Relaxed structures: Pt4S3Se4Te

Sheets with different numbers of (001) layers were taken from layered Pt4S3Se4Te, stacked as in the bulk. Indices refer to the conventional cell of the ordered crystal (Pm). Each sheet stands free in vacuum, and its atoms and in-plane lattice relaxed.

Pt4S3Se4Te (Pm), relaxed in PBE+D3(BJ) (VASP):
{"group": "Pm", "cell": {"a": 6.467, "b": 3.736, "c": 9.607, "beta": 90.6}, "sites": [["Pt", "1a", 0.0082, 0, 0.4997], ["Pt", "1a", 0.9836, 0, 0.0026], ["Pt", "1b", 0.5009, 0.5, 0.5], ["Pt", "1b", 0.5078, 0.5, 0.0068], ["S", "1a", 0.6641, 0, 0.1365], ["S", "1b", 0.1721, 0.5, 0.6189], ["S", "1b", 0.8251, 0.5, 0.8825], ["Se", "1a", 0.3383, 0, 0.3616], ["Se", "1a", 0.6732, 0, 0.6358], ["Se", "1b", 0.1647, 0.5, 0.1314], ["Se", "1b", 0.8336, 0.5, 0.3689], ["Te", "1a", 0.3283, 0, 0.8554]]}

A sheet of Pt4S3Se4Te (Pm), 1 layer, relaxed in PBE+D3(BJ) (VASP):
12
Lattice="3.6985 0 0 0 6.4056 0 0 0 20.4456" pbc="T T F"
Se 1.849 1.053 6.426
S 0 4.249 6.4
Pt 1.849 3.258 7.679
Pt 0 6.311 7.708
S 1.849 5.308 8.869
Te 0 2.121 9.141
Se 0 4.351 11.37
S 1.849 1.135 11.54
Pt 0 0.101 12.699
Pt 1.849 3.253 12.682
Se 1.849 5.393 13.984
Se 0 2.234 14.061

A sheet of Pt4S3Se4Te (Pm), 2 layers, relaxed in PBE+D3(BJ) (VASP):
24
Lattice="3.7165 0 0 0 6.4334 0 0 0 30.0606" pbc="T T F"
Se 1.858 1.054 6.414
S 0 4.264 6.385
Pt 1.858 3.27 7.657
Pt 0 6.333 7.688
S 1.858 5.327 8.84
Te 0 2.128 9.105
Se 0 4.373 11.268
S 1.858 1.145 11.433
Pt 0 0.105 12.589
Pt 1.858 3.275 12.581
Se 0 2.243 13.922
Se 1.858 5.428 13.855
S 0 4.371 16.126
Se 1.858 1.158 16.169
Pt 0 0.006 17.418
Pt 1.858 3.378 17.38
S 1.858 5.434 18.585
Te 0 2.238 18.85
Se 0 4.483 21.029
S 1.858 1.258 21.197
Pt 0 0.22 22.347
Pt 1.858 3.383 22.332
Se 1.858 5.534 23.625
Se 0 2.363 23.706
